Computed properties of Li4HgP2 (R-3m)

The starting structure is that of Na4HgP2 (R-3m), with Na replaced by Li.

Method
We optimised the atoms and lattice with plane-wave r2SCAN in VASP, keeping the symmetry. We then ran the hybrid HSE06@PBE (GPAW) on the result. For comparison we relaxed it with PBEsol (VASP) and the machine-learned potential MACE-MPA-0.

Computing times, on virtual CPUs of a shared Intel Xeon server
Method | k-points | One run
r2SCAN (VASP) | 10×10×10 | not given
r2SCAN (GPAW) | 10×10×10 | 6.5 min on 8 CPUs
PBEsol (VASP) | 10×10×10 | not given
rSCAN (Quantum ESPRESSO) | 10×10×10 | not given
HSE06@PBE (GPAW) | 6×6×6 | 13 min on 4 CPUs
MACE-MPA-0 | n/a | under 1 s on 1 CPU
One run is the wall time to compute the 7-atom cell from scratch, at fixed geometry with those k-points, plus any analysis of its bands, orbitals and charges, which differs between methods.

Spin-orbit coupling is left out of the properties listed below, though the crystal holds Hg. The formation energy's elemental references include orthorhombic P.

Structure
data_Li4HgP2
_symmetry_space_group_name_H-M 'R-3m'
_symmetry_Int_Tables_number 166
_cell_length_a 4.353
_cell_length_b 4.353
_cell_length_c 24.235
_cell_angle_alpha 90
_cell_angle_beta 90
_cell_angle_gamma 120
loop_
_atom_site_label
_atom_site_fract_x
_atom_site_fract_y
_atom_site_fract_z
Li1 0 0 0.2044
Li2 0 0 0.4195
P1 0 0 0.0988
Hg1 0 0 0

Properties
Property | Method and value
Band gap (eV) | r2SCAN gives 0.81, HSE06@PBE gives 1.14, PBEsol gives 0.46
Formation energy (eV/atom) | r2SCAN gives −0.636, PBEsol gives −0.531, MACE-MPA-0 gives −0.538
Volume per atom (Å³) | r2SCAN gives 18.94, PBEsol gives 18.62, MACE-MPA-0 gives 19.24
Bulk modulus (GPa) | MACE-MPA-0 gives 36
Harmonic-mean electron mass (m_e) | r2SCAN gives 0.494, PBEsol gives 0.444
Harmonic-mean hole mass (m_e) | r2SCAN gives 0.62, PBEsol gives 0.59

In r2SCAN the gap is indirect; the valence edge is mainly P p; the conduction edge is mainly Hg p and P p.

Stability
At 0 K, MACE-MPA-0 finds no imaginary vibration in a supercell of 28 atoms.